Relaxed structures: NaNdZr2O6

Hydrostatic pressure was applied to NaNdZr2O6. The atoms and the lattice relaxed at each pressure.

NaNdZr2O6 (Fm-3m), spin-polarized, unstable to distortion according to a learned potential, relaxed in LAK (VASP):
{"group": "Fm-3m", "cell": {"a": 8.294}, "sites": [["Na", "4b", 0, 0, 0.5], ["Nd", "4a", 0, 0, 0], ["O", "24d", 0, 0.25, 0.25], ["Zr", "8c", 0.25, 0.25, 0.25]]}

NaNdZr2O6 (Fm-3m), at 10 GPa, spin-polarized, relaxed in PBE (VASP):
{"group": "Fm-3m", "cell": {"a": 8.119}, "sites": [["Na", "4b", 0, 0, 0.5], ["Nd", "4a", 0, 0, 0], ["O", "24d", 0, 0.25, 0.25], ["Zr", "8c", 0.25, 0.25, 0.25]]}

NaNdZr2O6 (Fm-3m), at 15 GPa, spin-polarized, relaxed in PBE (VASP):
{"group": "Fm-3m", "cell": {"a": 8.053}, "sites": [["Na", "4b", 0, 0, 0.5], ["Nd", "4a", 0, 0, 0], ["O", "24d", 0, 0.25, 0.25], ["Zr", "8c", 0.25, 0.25, 0.25]]}

NaNdZr2O6 (Fm-3m), at 20 GPa, spin-polarized, relaxed in PBE (VASP):
{"group": "Fm-3m", "cell": {"a": 7.994}, "sites": [["Na", "4b", 0, 0, 0.5], ["Nd", "4a", 0, 0, 0], ["O", "24d", 0, 0.25, 0.25], ["Zr", "8c", 0.25, 0.25, 0.25]]}

NaNdZr2O6 (Fm-3m), at 20 GPa, spin-polarized, relaxed in LAK (VASP):
{"group": "Fm-3m", "cell": {"a": 8.019}, "sites": [["Na", "4b", 0, 0, 0.5], ["Nd", "4a", 0, 0, 0], ["O", "24d", 0, 0.25, 0.25], ["Zr", "8c", 0.25, 0.25, 0.25]]}
